Relaxed structures: InGaPAs

In InGaPAs, every Ga atom was replaced by B or Al. Each began in the structure of InGaPAs, and the atoms and the lattice relaxed within its symmetry.

InGaPAs (Pmm2), relaxed in LDA (CP2K):
{"group": "Pmm2", "cell": {"a": 4.029, "b": 4.041, "c": 11.526}, "sites": [["As", "1b", 0, 0.5, 0.101], ["As", "1c", 0.5, 0, 0.3793], ["Ga", "1a", 0, 0, 0.9821], ["Ga", "1d", 0.5, 0.5, 0.7592], ["In", "1a", 0, 0, 0.5182], ["In", "1d", 0.5, 0.5, 0.241], ["P", "1b", 0, 0.5, 0.6488], ["P", "1c", 0.5, 0, 0.8704]]}

InBPAs (Pmm2), unstable to distortion according to a learned potential, relaxed in r2SCAN (our DFT code):
{"group": "Pmm2", "cell": {"a": 3.219, "b": 3.362, "c": 14.532}, "sites": [["As", "1b", 0, 0.5, 0.0188], ["As", "1c", 0.5, 0, 0.432], ["B", "1a", 0, 0, 0.9361], ["B", "1d", 0.5, 0.5, 0.7811], ["In", "1a", 0, 0, 0.5754], ["In", "1d", 0.5, 0.5, 0.1912], ["P", "1b", 0, 0.5, 0.706], ["P", "1c", 0.5, 0, 0.8593]]}

InBPAs (Pmm2), unstable to distortion according to a learned potential, relaxed in PBEsol (our DFT code):
{"group": "Pmm2", "cell": {"a": 3.174, "b": 3.324, "c": 14.184}, "sites": [["As", "1b", 0, 0.5, 0.0244], ["As", "1c", 0.5, 0, 0.4175], ["B", "1a", 0, 0, 0.9389], ["B", "1d", 0.5, 0.5, 0.7804], ["In", "1a", 0, 0, 0.568], ["In", "1d", 0.5, 0.5, 0.2072], ["P", "1b", 0, 0.5, 0.7034], ["P", "1c", 0.5, 0, 0.8601]]}

InBPAs (Pmm2), unstable to distortion according to a learned potential, relaxed in HSE06 (our DFT code):
{"group": "Pmm2", "cell": {"a": 3.208, "b": 3.352, "c": 14.542}, "sites": [["As", "1b", 0, 0.5, 0.018], ["As", "1c", 0.5, 0, 0.4325], ["B", "1a", 0, 0, 0.9356], ["B", "1d", 0.5, 0.5, 0.7813], ["In", "1a", 0, 0, 0.5761], ["In", "1d", 0.5, 0.5, 0.1913], ["P", "1b", 0, 0.5, 0.7063], ["P", "1c", 0.5, 0, 0.8589]]}

InBPAs (Pmm2), unstable to distortion according to a learned potential, relaxed in LDA (CP2K):
{"group": "Pmm2", "cell": {"a": 3.149, "b": 3.297, "c": 14.05}, "sites": [["As", "1b", 0, 0.5, 0.0256], ["As", "1c", 0.5, 0, 0.4143], ["B", "1a", 0, 0, 0.9395], ["B", "1d", 0.5, 0.5, 0.7805], ["In", "1a", 0, 0, 0.5665], ["In", "1d", 0.5, 0.5, 0.2096], ["P", "1b", 0, 0.5, 0.7032], ["P", "1c", 0.5, 0, 0.8606]]}

InAlPAs (Pmm2), relaxed in r2SCAN (our DFT code):
{"group": "Pmm2", "cell": {"a": 4.079, "b": 4.092, "c": 11.603}, "sites": [["Al", "1a", 0, 0, 0.9825], ["Al", "1d", 0.5, 0.5, 0.7592], ["As", "1b", 0, 0.5, 0.1004], ["As", "1c", 0.5, 0, 0.3791], ["In", "1a", 0, 0, 0.5181], ["In", "1d", 0.5, 0.5, 0.2407], ["P", "1b", 0, 0.5, 0.6496], ["P", "1c", 0.5, 0, 0.8705]]}

InAlPAs (Pmm2), relaxed in PBEsol (our DFT code):
{"group": "Pmm2", "cell": {"a": 4.072, "b": 4.085, "c": 11.548}, "sites": [["Al", "1a", 0, 0, 0.9822], ["Al", "1d", 0.5, 0.5, 0.7591], ["As", "1b", 0, 0.5, 0.1007], ["As", "1c", 0.5, 0, 0.3793], ["In", "1a", 0, 0, 0.5184], ["In", "1d", 0.5, 0.5, 0.2409], ["P", "1b", 0, 0.5, 0.6494], ["P", "1c", 0.5, 0, 0.8702]]}

InAlPAs (Pmm2), held on the lattice of InGaPAs, relaxed in r2SCAN (our DFT code):
{"group": "Pmm2", "cell": {"a": 4.067, "b": 4.079, "c": 11.647}, "sites": [["Al", "1a", 0, 0, 0.9826], ["Al", "1d", 0.5, 0.5, 0.7591], ["As", "1b", 0, 0.5, 0.1006], ["As", "1c", 0.5, 0, 0.3791], ["In", "1a", 0, 0, 0.5179], ["In", "1d", 0.5, 0.5, 0.2407], ["P", "1b", 0, 0.5, 0.6494], ["P", "1c", 0.5, 0, 0.8705]]}

InAlPAs (Pmm2), held on the lattice of InGaPAs, relaxed in PBEsol (our DFT code):
{"group": "Pmm2", "cell": {"a": 4.056, "b": 4.068, "c": 11.598}, "sites": [["Al", "1a", 0, 0, 0.9823], ["Al", "1d", 0.5, 0.5, 0.759], ["As", "1b", 0, 0.5, 0.1009], ["As", "1c", 0.5, 0, 0.3793], ["In", "1a", 0, 0, 0.5182], ["In", "1d", 0.5, 0.5, 0.2409], ["P", "1b", 0, 0.5, 0.6492], ["P", "1c", 0.5, 0, 0.8703]]}

InAlPAs (Pmm2), held on the lattice of InGaPAs, relaxed in HSE06 (our DFT code):
{"group": "Pmm2", "cell": {"a": 4.073, "b": 4.085, "c": 11.646}, "sites": [["Al", "1a", 0, 0, 0.9825], ["Al", "1d", 0.5, 0.5, 0.7591], ["As", "1b", 0, 0.5, 0.1009], ["As", "1c", 0.5, 0, 0.3792], ["In", "1a", 0, 0, 0.518], ["In", "1d", 0.5, 0.5, 0.2409], ["P", "1b", 0, 0.5, 0.6492], ["P", "1c", 0.5, 0, 0.8704]]}

InAlPAs (Pmm2), held on the lattice of InGaPAs, relaxed in LDA (CP2K):
{"group": "Pmm2", "cell": {"a": 4.03, "b": 4.042, "c": 11.526}, "sites": [["Al", "1a", 0, 0, 0.9825], ["Al", "1d", 0.5, 0.5, 0.7589], ["As", "1b", 0, 0.5, 0.1007], ["As", "1c", 0.5, 0, 0.3792], ["In", "1a", 0, 0, 0.5181], ["In", "1d", 0.5, 0.5, 0.2409], ["P", "1b", 0, 0.5, 0.6493], ["P", "1c", 0.5, 0, 0.8703]]}
